Trigonal MgHg3Zn2Te6 from first principles

This crystal was modelled from MgCd3Zn2Te6 (P3m1; itself made from ZnTe by substitution) by replacing Cd by Hg.

PBEsol: plane-wave DFT (VASP), gave the structure
HSEsol: hybrid DFT (VASP), at the PBEsol geometry
PET-OMat-S: machine-learned potential, relaxed for itself

Computing times, on virtual CPUs of a shared server
Method | k-points | Work | Runs | Total CPU time
PBEsol (VASP) | 8×8×1 | 4 cells of 12 atoms, relaxed | 41 | 67 min
HSEsol (VASP) | 4×4×1 | 4 cells of 12 atoms, fixed geometry | 4 | 2 h
PET-OMat-S | n/a | 4 cells of 12 atoms, relaxed, some with phonons and elastic constants | 146 | 1.2 min
This crystal was computed as one of a series. A total includes any relaxation, mostly from another method's geometry, and further runs for band edges, spin states, other properties or references, whose cells and meshes can differ.

Spin-orbit coupling is left out of the properties listed below, though the crystal holds Hg and Te.

Property | PBEsol | HSEsol | PET-OMat-S
Band gap (eV) | 0.00 | 0.56 | n/a
Formation energy (eV/atom) | −0.315 | n/a | −0.363
Volume per atom (Å³) | 32.20 | n/a | 34.07
Bulk modulus (GPa) | n/a | n/a | 36

It has no band gap in PBEsol.

At 0 K, PET-OMat-S finds no imaginary vibration in a supercell of 48 atoms.

The crystal is trigonal, P3m1 (No. 156), with a = 4.484 Å, c = 22.194 Å. Its sites are Mg 1c (2/3, 1/3, 0.0092); Zn 1b (1/3, 2/3, 0.1714), 1c (2/3, 1/3, 0.3258); Hg 1b (1/3, 2/3, 0.4920), 1c (2/3, 1/3, 0.6655), 1b (1/3, 2/3, 0.8391); Te 1c (2/3, 1/3, 0.1354), 1b (1/3, 2/3, 0.2907), 1c (2/3, 1/3, 0.4449), 1b (1/3, 2/3, 0.6184), 1c (2/3, 1/3, 0.7919), 1b (1/3, 2/3, 0.9657). Mg has 4 Te at 2.76 to 2.80 Å; Zn has 4 Te at 2.64 to 2.71 Å; Hg has 4 Te at 2.79 to 2.81 Å.